Relaxed structures: Ca2Au4GaGe3

A uniaxial stress strained Ca2Au4GaGe3 along [001]. Positive strain is tensile. Indices refer to the conventional cell of the ordered crystal (P-4m2). The atoms and the rest of the lattice relaxed, so that the only stress is the imposed one.

Ca2Au4GaGe3 (P-4m2), relaxed in r2SCAN (VASP):
{"group": "P-4m2", "cell": {"a": 4.321, "c": 10.905}, "sites": [["Au", "1a", 0, 0, 0], ["Au", "1b", 0.5, 0.5, 0], ["Au", "2g", 0, 0.5, 0.6364], ["Ca", "2g", 0, 0.5, 0.242], ["Ga", "1c", 0.5, 0.5, 0.5], ["Ge", "1d", 0, 0, 0.5], ["Ge", "2g", 0, 0.5, 0.8647]]}

Ca2Au4GaGe3 (P-4m2), relaxed in PBEsol (GPAW):
{"group": "P-4m2", "cell": {"a": 4.296, "c": 10.917}, "sites": [["Au", "1a", 0, 0, 0], ["Au", "1b", 0.5, 0.5, 0], ["Au", "2g", 0, 0.5, 0.6374], ["Ca", "2g", 0, 0.5, 0.2416], ["Ga", "1c", 0.5, 0.5, 0.5], ["Ge", "1d", 0, 0, 0.5], ["Ge", "2g", 0, 0.5, 0.8647]]}

Ca2Au4GaGe3 (P-4m2), -0.5% uniaxial strain along [001], relaxed in r2SCAN (VASP):
{"group": "P-4m2", "cell": {"a": 4.33, "c": 10.855}, "sites": [["Au", "1a", 0, 0, 0], ["Au", "1b", 0.5, 0.5, 0], ["Au", "2g", 0, 0.5, 0.6359], ["Ca", "2g", 0, 0.5, 0.2422], ["Ga", "1c", 0.5, 0.5, 0.5], ["Ge", "1d", 0, 0, 0.5], ["Ge", "2g", 0, 0.5, 0.8649]]}

Ca2Au4GaGe3 (P-4m2), -0.5% uniaxial strain along [001], relaxed in PBEsol (GPAW):
{"group": "P-4m2", "cell": {"a": 4.306, "c": 10.861}, "sites": [["Au", "1a", 0, 0, 0], ["Au", "1b", 0.5, 0.5, 0], ["Au", "2g", 0, 0.5, 0.6368], ["Ca", "2g", 0, 0.5, 0.2417], ["Ga", "1c", 0.5, 0.5, 0.5], ["Ge", "1d", 0, 0, 0.5], ["Ge", "2g", 0, 0.5, 0.8649]]}

Ca2Au4GaGe3 (P-4m2), +0.5% uniaxial strain along [001], relaxed in r2SCAN (VASP):
{"group": "P-4m2", "cell": {"a": 4.311, "c": 10.964}, "sites": [["Au", "1a", 0, 0, 0], ["Au", "1b", 0.5, 0.5, 0], ["Au", "2g", 0, 0.5, 0.637], ["Ca", "2g", 0, 0.5, 0.2419], ["Ga", "1c", 0.5, 0.5, 0.5], ["Ge", "1d", 0, 0, 0.5], ["Ge", "2g", 0, 0.5, 0.8644]]}

Ca2Au4GaGe3 (P-4m2), +0.5% uniaxial strain along [001], relaxed in PBEsol (GPAW):
{"group": "P-4m2", "cell": {"a": 4.287, "c": 10.97}, "sites": [["Au", "1a", 0, 0, 0], ["Au", "1b", 0.5, 0.5, 0], ["Au", "2g", 0, 0.5, 0.6379], ["Ca", "2g", 0, 0.5, 0.2414], ["Ga", "1c", 0.5, 0.5, 0.5], ["Ge", "1d", 0, 0, 0.5], ["Ge", "2g", 0, 0.5, 0.8644]]}

Ca2Au4GaGe3 (P-4m2), +1% uniaxial strain along [001], relaxed in r2SCAN (VASP):
{"group": "P-4m2", "cell": {"a": 4.303, "c": 11.018}, "sites": [["Au", "1a", 0, 0, 0], ["Au", "1b", 0.5, 0.5, 0], ["Au", "2g", 0, 0.5, 0.6376], ["Ca", "2g", 0, 0.5, 0.2418], ["Ga", "1c", 0.5, 0.5, 0.5], ["Ge", "1d", 0, 0, 0.5], ["Ge", "2g", 0, 0.5, 0.8642]]}

Ca2Au4GaGe3 (P-4m2), +1% uniaxial strain along [001], relaxed in PBEsol (GPAW):
{"group": "P-4m2", "cell": {"a": 4.279, "c": 11.025}, "sites": [["Au", "1a", 0, 0, 0], ["Au", "1b", 0.5, 0.5, 0], ["Au", "2g", 0, 0.5, 0.6384], ["Ca", "2g", 0, 0.5, 0.2412], ["Ga", "1c", 0.5, 0.5, 0.5], ["Ge", "1d", 0, 0, 0.5], ["Ge", "2g", 0, 0.5, 0.8642]]}

Ca2Au4GaGe3 (P-4m2), +1% uniaxial strain along [001], other dimensions held, relaxed in r2SCAN (VASP):
{"group": "P-4m2", "cell": {"a": 4.321, "c": 11.018}, "sites": [["Au", "1a", 0, 0, 0], ["Au", "1b", 0.5, 0.5, 0], ["Au", "2g", 0, 0.5, 0.6373], ["Ca", "2g", 0, 0.5, 0.2415], ["Ga", "1c", 0.5, 0.5, 0.5], ["Ge", "1d", 0, 0, 0.5], ["Ge", "2g", 0, 0.5, 0.8645]]}

Ca2Au4GaGe3 (P-4m2), +1% uniaxial strain along [001], other dimensions held, relaxed in PBEsol (GPAW):
{"group": "P-4m2", "cell": {"a": 4.297, "c": 11.025}, "sites": [["Au", "1a", 0, 0, 0], ["Au", "1b", 0.5, 0.5, 0], ["Au", "2g", 0, 0.5, 0.6381], ["Ca", "2g", 0, 0.5, 0.2409], ["Ga", "1c", 0.5, 0.5, 0.5], ["Ge", "1d", 0, 0, 0.5], ["Ge", "2g", 0, 0.5, 0.8645]]}
